Relaxed structures: Ag2PbGeS4

In Ag2PbGeS4, a fraction x of the Ge atoms was replaced by Si. Every composition used one cell of 16 atoms with 2 of these sites, and the atoms and the lattice relaxed.

Ag2PbGeS4 (Aem2), relaxed in PBEsol (VASP):
{"group": "Aem2", "cell": {"a": 7.138, "b": 7.551, "c": 14.068}, "sites": [["Ag", "4b", 0.5, 0, 0.0312], ["Ag", "4c", 0.305, 0.25, 0.279], ["Ge", "4a", 0, 0, 0.4637], ["Pb", "4c", 0.1731, 0.25, 0.7467], ["S", "4c", 0.0205, 0.25, 0.0573], ["S", "4c", 0.4831, 0.25, 0.6474], ["S", "8d", 0.27, 0.0028, 0.8874]]}
